Relaxed structures: Cs2AuBr

In Cs2AuBr, every Cs atom was replaced by Li, Na or Rb. Each began in the structure of Cs2AuBr, and the atoms and the lattice relaxed within its symmetry.

Cs2AuBr (Fm-3m), relaxed in vdW-DF3-opt2 (Quantum ESPRESSO):
{"group": "Fm-3m", "cell": {"a": 8.49}, "sites": [["Au", "4a", 0, 0, 0], ["Br", "4b", 0, 0, 0.5], ["Cs", "8c", 0.25, 0.25, 0.25]]}

Cs2AuBr (Fm-3m), relaxed in r2SCAN (GPAW):
{"group": "Fm-3m", "cell": {"a": 8.634}, "sites": [["Au", "4a", 0, 0, 0], ["Br", "4b", 0, 0, 0.5], ["Cs", "8c", 0.25, 0.25, 0.25]]}

Cs2AuBr (Fm-3m), relaxed in HSEsol (VASP):
{"group": "Fm-3m", "cell": {"a": 8.501}, "sites": [["Au", "4a", 0, 0, 0], ["Br", "4b", 0, 0, 0.5], ["Cs", "8c", 0.25, 0.25, 0.25]]}

Cs2AuBr (Fm-3m), relaxed in vdW-DF-cx (SIESTA):
{"group": "Fm-3m", "cell": {"a": 8.31}, "sites": [["Au", "4a", 0, 0, 0], ["Br", "4b", 0, 0, 0.5], ["Cs", "8c", 0.25, 0.25, 0.25]]}

Li2AuBr (Fm-3m), unstable to distortion according to a learned potential, relaxed in vdW-DF3-opt2 (Quantum ESPRESSO):
{"group": "Fm-3m", "cell": {"a": 6.761}, "sites": [["Au", "4a", 0, 0, 0], ["Br", "4b", 0, 0, 0.5], ["Li", "8c", 0.25, 0.25, 0.25]]}

Li2AuBr (Fm-3m), unstable to distortion according to a learned potential, relaxed in r2SCAN (GPAW):
{"group": "Fm-3m", "cell": {"a": 6.84}, "sites": [["Au", "4a", 0, 0, 0], ["Br", "4b", 0, 0, 0.5], ["Li", "8c", 0.25, 0.25, 0.25]]}

Li2AuBr (Fm-3m), unstable to distortion according to a learned potential, relaxed in HSEsol (VASP):
{"group": "Fm-3m", "cell": {"a": 6.73}, "sites": [["Au", "4a", 0, 0, 0], ["Br", "4b", 0, 0, 0.5], ["Li", "8c", 0.25, 0.25, 0.25]]}

Li2AuBr (Fm-3m), unstable to distortion according to a learned potential, relaxed in vdW-DF-cx (SIESTA):
{"group": "Fm-3m", "cell": {"a": 6.7}, "sites": [["Au", "4a", 0, 0, 0], ["Br", "4b", 0, 0, 0.5], ["Li", "8c", 0.25, 0.25, 0.25]]}

Na2AuBr (Fm-3m), unstable to distortion according to a learned potential, relaxed in vdW-DF3-opt2 (Quantum ESPRESSO):
{"group": "Fm-3m", "cell": {"a": 7.284}, "sites": [["Au", "4a", 0, 0, 0], ["Br", "4b", 0, 0, 0.5], ["Na", "8c", 0.25, 0.25, 0.25]]}

Na2AuBr (Fm-3m), unstable to distortion according to a learned potential, relaxed in r2SCAN (GPAW):
{"group": "Fm-3m", "cell": {"a": 7.31}, "sites": [["Au", "4a", 0, 0, 0], ["Br", "4b", 0, 0, 0.5], ["Na", "8c", 0.25, 0.25, 0.25]]}

Na2AuBr (Fm-3m), unstable to distortion according to a learned potential, relaxed in HSEsol (VASP):
{"group": "Fm-3m", "cell": {"a": 7.271}, "sites": [["Au", "4a", 0, 0, 0], ["Br", "4b", 0, 0, 0.5], ["Na", "8c", 0.25, 0.25, 0.25]]}

Na2AuBr (Fm-3m), unstable to distortion according to a learned potential, relaxed in vdW-DF-cx (SIESTA):
{"group": "Fm-3m", "cell": {"a": 7.237}, "sites": [["Au", "4a", 0, 0, 0], ["Br", "4b", 0, 0, 0.5], ["Na", "8c", 0.25, 0.25, 0.25]]}

Rb2AuBr (Fm-3m), relaxed in vdW-DF3-opt2 (Quantum ESPRESSO):
{"group": "Fm-3m", "cell": {"a": 8.168}, "sites": [["Au", "4a", 0, 0, 0], ["Br", "4b", 0, 0, 0.5], ["Rb", "8c", 0.25, 0.25, 0.25]]}

Rb2AuBr (Fm-3m), relaxed in r2SCAN (GPAW):
{"group": "Fm-3m", "cell": {"a": 8.265}, "sites": [["Au", "4a", 0, 0, 0], ["Br", "4b", 0, 0, 0.5], ["Rb", "8c", 0.25, 0.25, 0.25]]}

Rb2AuBr (Fm-3m), relaxed in HSEsol (VASP):
{"group": "Fm-3m", "cell": {"a": 8.186}, "sites": [["Au", "4a", 0, 0, 0], ["Br", "4b", 0, 0, 0.5], ["Rb", "8c", 0.25, 0.25, 0.25]]}

Rb2AuBr (Fm-3m), relaxed in vdW-DF-cx (SIESTA):
{"group": "Fm-3m", "cell": {"a": 8.052}, "sites": [["Au", "4a", 0, 0, 0], ["Br", "4b", 0, 0, 0.5], ["Rb", "8c", 0.25, 0.25, 0.25]]}

Rb2AuBr (Fm-3m), held on the lattice of Cs2AuBr, relaxed in PBEsol (VASP):
{"group": "Fm-3m", "cell": {"a": 8.442}, "sites": [["Au", "4a", 0, 0, 0], ["Br", "4b", 0, 0, 0.5], ["Rb", "8c", 0.25, 0.25, 0.25]]}

Rb2AuBr (Fm-3m), held on the lattice of Cs2AuBr, relaxed in vdW-DF3-opt2 (Quantum ESPRESSO):
{"group": "Fm-3m", "cell": {"a": 8.49}, "sites": [["Au", "4a", 0, 0, 0], ["Br", "4b", 0, 0, 0.5], ["Rb", "8c", 0.25, 0.25, 0.25]]}

Rb2AuBr (Fm-3m), held on the lattice of Cs2AuBr, relaxed in r2SCAN (GPAW):
{"group": "Fm-3m", "cell": {"a": 8.633}, "sites": [["Au", "4a", 0, 0, 0], ["Br", "4b", 0, 0, 0.5], ["Rb", "8c", 0.25, 0.25, 0.25]]}

Rb2AuBr (Fm-3m), held on the lattice of Cs2AuBr, relaxed in HSEsol (VASP):
{"group": "Fm-3m", "cell": {"a": 8.502}, "sites": [["Au", "4a", 0, 0, 0], ["Br", "4b", 0, 0, 0.5], ["Rb", "8c", 0.25, 0.25, 0.25]]}

Rb2AuBr (Fm-3m), held on the lattice of Cs2AuBr, relaxed in vdW-DF-cx (SIESTA):
{"group": "Fm-3m", "cell": {"a": 8.311}, "sites": [["Au", "4a", 0, 0, 0], ["Br", "4b", 0, 0, 0.5], ["Rb", "8c", 0.25, 0.25, 0.25]]}
